Relaxed structures: V5Pt

In V5Pt, every V atom was replaced by Cr, Mn, Mo or W. Each began in the structure of V5Pt, and the atoms and the lattice relaxed within its symmetry.

Mo5Pt (Cmmm), unstable to distortion according to a learned potential, relaxed in PBEsol:
{"group": "Cmmm", "cell": {"a": 4.274, "b": 12.847, "c": 3.343}, "sites": [["Mo", "2a", 0, 0, 0], ["Mo", "4i", 0, 0.3294, 0], ["Mo", "4j", 0, 0.1594, 0.5], ["Pt", "2c", 0, 0.5, 0.5]]}

Mo5Pt (Cmmm), unstable to distortion according to a learned potential, relaxed in HSE06:
{"group": "Cmmm", "cell": {"a": 4.33, "b": 13.018, "c": 3.272}, "sites": [["Mo", "2a", 0, 0, 0], ["Mo", "4i", 0, 0.3294, 0], ["Mo", "4j", 0, 0.16, 0.5], ["Pt", "2c", 0, 0.5, 0.5]]}

Mo5Pt (Cmmm), unstable to distortion according to a learned potential, relaxed in HISS:
{"group": "Cmmm", "cell": {"a": 4.324, "b": 13.035, "c": 3.25}, "sites": [["Mo", "2a", 0, 0, 0], ["Mo", "4i", 0, 0.3296, 0], ["Mo", "4j", 0, 0.1603, 0.5], ["Pt", "2c", 0, 0.5, 0.5]]}

W5Pt (Cmmm), unstable to distortion according to a learned potential, relaxed in HISS:
{"group": "Cmmm", "cell": {"a": 4.37, "b": 13.14, "c": 3.265}, "sites": [["Pt", "2c", 0, 0.5, 0.5], ["W", "2a", 0, 0, 0], ["W", "4i", 0, 0.3316, 0], ["W", "4j", 0, 0.1624, 0.5]]}

Mo5Pt (Cmmm), held on the lattice of V5Pt, relaxed in PBEsol:
{"group": "Cmmm", "cell": {"a": 4.287, "b": 12.27, "c": 3.009}, "sites": [["Mo", "2a", 0, 0, 0], ["Mo", "4i", 0, 0.3271, 0], ["Mo", "4j", 0, 0.1611, 0.5], ["Pt", "2c", 0, 0.5, 0.5]]}

Mo5Pt (Cmmm), held on the lattice of V5Pt, relaxed in HSE06:
{"group": "Cmmm", "cell": {"a": 4.366, "b": 12.236, "c": 2.976}, "sites": [["Mo", "2a", 0, 0, 0], ["Mo", "4i", 0, 0.3269, 0], ["Mo", "4j", 0, 0.1619, 0.5], ["Pt", "2c", 0, 0.5, 0.5]]}

Mo5Pt (Cmmm), held on the lattice of V5Pt, relaxed in HISS:
{"group": "Cmmm", "cell": {"a": 4.378, "b": 12.142, "c": 2.961}, "sites": [["Mo", "2a", 0, 0, 0], ["Mo", "4i", 0, 0.3272, 0], ["Mo", "4j", 0, 0.1625, 0.5], ["Pt", "2c", 0, 0.5, 0.5]]}
